Relaxed structures: NbZr3O8

Hydrostatic pressure was applied to NbZr3O8. The atoms and the lattice relaxed at each pressure.

NbZr3O8 (R-3m), at 2.5 GPa, relaxed in PBEsol (VASP):
{"group": "R-3m", "cell": {"a": 3.554, "c": 34.745}, "sites": [["Nb", "3a", 0, 0, 0], ["O", "6c", 0, 0, 0.061], ["O", "6c", 0, 0, 0.1879], ["O", "6c", 0, 0, 0.3146], ["O", "6c", 0, 0, 0.4368], ["Zr", "3b", 0, 0, 0.5], ["Zr", "6c", 0, 0, 0.2511]]}

NbZr3O8 (R-3m), at 5 GPa, relaxed in PBEsol (VASP):
{"group": "R-3m", "cell": {"a": 3.543, "c": 34.633}, "sites": [["Nb", "3a", 0, 0, 0], ["O", "6c", 0, 0, 0.061], ["O", "6c", 0, 0, 0.1879], ["O", "6c", 0, 0, 0.3146], ["O", "6c", 0, 0, 0.4368], ["Zr", "3b", 0, 0, 0.5], ["Zr", "6c", 0, 0, 0.2511]]}

NbZr3O8 (R-3m), at 7.5 GPa, relaxed in PBEsol (VASP):
{"group": "R-3m", "cell": {"a": 3.533, "c": 34.526}, "sites": [["Nb", "3a", 0, 0, 0], ["O", "6c", 0, 0, 0.061], ["O", "6c", 0, 0, 0.1879], ["O", "6c", 0, 0, 0.3146], ["O", "6c", 0, 0, 0.4368], ["Zr", "3b", 0, 0, 0.5], ["Zr", "6c", 0, 0, 0.2511]]}
